Relaxed structures: PdNiIn3

A uniaxial stress strained PdNiIn3 along [0001]. Positive strain is tensile. The atoms and the rest of the lattice relaxed, so that the only stress is the imposed one.

PdNiIn3 (P3m1), -1.5% uniaxial strain along [0001], relaxed in PBEsol (VASP):
{"group": "P3m1", "cell": {"a": 4.459, "c": 5.344}, "sites": [["In", "1a", 0, 0, 0.638], ["In", "1b", "1/3", "2/3", 0.3501], ["In", "1c", "2/3", "1/3", 0.0209], ["Ni", "1a", 0, 0, 0.1398], ["Pd", "1b", "1/3", "2/3", 0.8512]]}

PdNiIn3 (P3m1), -0.75% uniaxial strain along [0001], relaxed in PBEsol (VASP):
{"group": "P3m1", "cell": {"a": 4.449, "c": 5.385}, "sites": [["In", "1a", 0, 0, 0.6381], ["In", "1b", "1/3", "2/3", 0.3497], ["In", "1c", "2/3", "1/3", 0.0211], ["Ni", "1a", 0, 0, 0.1404], ["Pd", "1b", "1/3", "2/3", 0.8507]]}

PdNiIn3 (P3m1), +0.75% uniaxial strain along [0001], relaxed in PBEsol (VASP):
{"group": "P3m1", "cell": {"a": 4.43, "c": 5.466}, "sites": [["In", "1a", 0, 0, 0.6384], ["In", "1b", "1/3", "2/3", 0.3489], ["In", "1c", "2/3", "1/3", 0.0216], ["Ni", "1a", 0, 0, 0.1415], ["Pd", "1b", "1/3", "2/3", 0.8497]]}

PdNiIn3 (P3m1), +1.5% uniaxial strain along [0001], relaxed in PBEsol (VASP):
{"group": "P3m1", "cell": {"a": 4.422, "c": 5.507}, "sites": [["In", "1a", 0, 0, 0.6385], ["In", "1b", "1/3", "2/3", 0.3484], ["In", "1c", "2/3", "1/3", 0.0218], ["Ni", "1a", 0, 0, 0.1422], ["Pd", "1b", "1/3", "2/3", 0.8491]]}

PdNiIn3 (P3m1), +1.5% uniaxial strain along [0001], other dimensions held, relaxed in PBEsol (VASP):
{"group": "P3m1", "cell": {"a": 4.439, "c": 5.507}, "sites": [["In", "1a", 0, 0, 0.6388], ["In", "1b", "1/3", "2/3", 0.3485], ["In", "1c", "2/3", "1/3", 0.0215], ["Ni", "1a", 0, 0, 0.1417], ["Pd", "1b", "1/3", "2/3", 0.8495]]}
